Monoclinic CuGaO2 from first principles

CuGaO2 was built from CuGaO2 (I-42d) by rearranging the Cu and Ga atoms into a pattern of space group C2.

VASP relaxed the cell in PBEsol, with PBE PAW potentials (O, Cu, Ga_d), a 520 eV cutoff, Gaussian smearing of 0.1 eV. That geometry also served for r2SCAN (VASP).

Computing times, on virtual CPUs of a shared AMD EPYC server
Method | k-points | One run
PBEsol (VASP) | 6×6×5 | 3 min on 6 CPUs
r2SCAN (VASP) | 6×6×5 | 4.4 min on 12 CPUs
r2SCAN-L (VASP) | 6×6×5 | 4.3 min on 12 CPUs
HSE06 (VASP) | 4×4×3 | 80 min on 16 CPUs
One run is the wall time to compute the 16-atom cell from scratch, at fixed geometry with those k-points, plus any analysis of its bands, orbitals and charges, which differs between methods.

The density of states is a broadened average over interpolated bands, and can be 20% or more from the value at the Fermi level itself. A review of the runs doubts the density of states, as the average over energy may be far from the value at the Fermi level itself, and can even change the other way.

The crystal is monoclinic, C2 (No. 5), with a = 6.499 Å, b = 8.691 Å, c = 6.546 Å, β = 99.4°. Its sites are O 4c (0.237, 0.375, 0.489), 4c (0.216, 0.388, 0.029), 4c (0.455, 0.124, 0.268), 4c (0.006, 0.117, 0.781); Cu 2b (0, 0.055, 1/2), 2a (0, 0.933, 0), 4c (0.238, 0.735, 0.243); Ga 2a (0, 0.537, 0), 4c (0.213, 0.253, 0.250), 2b (0, 0.490, 1/2).

In PBEsol another ordering, of space group C2, lies 59 meV/atom lower.

Property | PBEsol | r2SCAN
Formation energy (eV/atom) | −1.189 | n/a
Volume per atom (Å³) | 11.40 | n/a
Density of states within 0.4 eV of E_F (states/eV per atom) | 0.35 | 0.29

It has no band gap in PBEsol, and the states at the Fermi level are mainly Cu d. The machine-learned potential SevenNet-0 has no result, as it relaxes the crystal to another structure.

A sample of this composition has been made, with a cell that fits Pna21 (Nagatani et al., 2015).